Computed properties of EuLiO2 (R-3m)

This crystal was built from EuCuO2 (R-3m) by replacing Cu by Li.

We optimised the atoms and lattice with plane-wave PBE in VASP, keeping the symmetry. We then ran r2SCAN (VASP) on the result. For comparison we relaxed it with the machine-learned potential SevenNet-l3i5.

Computing times, on virtual CPUs of a shared server
Method | k-points | One run
PBE (VASP) | 12×12×12 | 87 s on 6 CPUs
r2SCAN (VASP) | 12×12×12 | 16 min on 4 CPUs
SevenNet-l3i5 | n/a | under 1 s on 1 CPU
One run is the wall time to compute the 4-atom cell from scratch, at fixed geometry with those k-points, plus any analysis of its bands, orbitals and charges, which differs between methods.

The density of states is a broadened average over interpolated bands, and can be 20% or more from the value at the Fermi level itself. PBE: Without U the 4f levels lie too near the Fermi level. r2SCAN: Without U the 4f levels lie too near the Fermi level. The Fermi velocity is from interpolated bands, which at times puts it 10 to 20% too low. Bulk EuLiO2 was computed with parallel spins. At its relaxed geometry under PBE, the lower of two antiparallel starts ends within 15 meV per magnetic atom, so the true order is left open.

Band gap (eV): PBE gives 0.00, r2SCAN gives 0.24
Formation energy (eV/atom): PBE gives −2.448, SevenNet-l3i5 gives −2.304
Spin moment per atom (μB): PBE gives 1.50, r2SCAN gives 1.50
Volume per atom (Å³): PBE gives 16.28, SevenNet-l3i5 gives 16.58
Density of states at E_F (states/eV per atom): PBE gives 1.00
Mean Fermi velocity (10⁵ m/s): PBE gives 0.8

It has no band gap in PBE, and the states at the Fermi level are mainly Eu f.

At 0 K, SevenNet-l3i5 finds almost no stiffness against one strain.

The crystal is trigonal (R-3m). Its primitive cell in POSCAR format:
EuLiO2
1.0
1.7986 3.1153 0
-1.7986 3.1153 0
0 -2.0769 5.8101
O Li Eu
2 1 1
Direct
0.8975 0.8975 0.6925
0.1025 0.1025 0.3075
0 0 0
0.5 0.5 0.5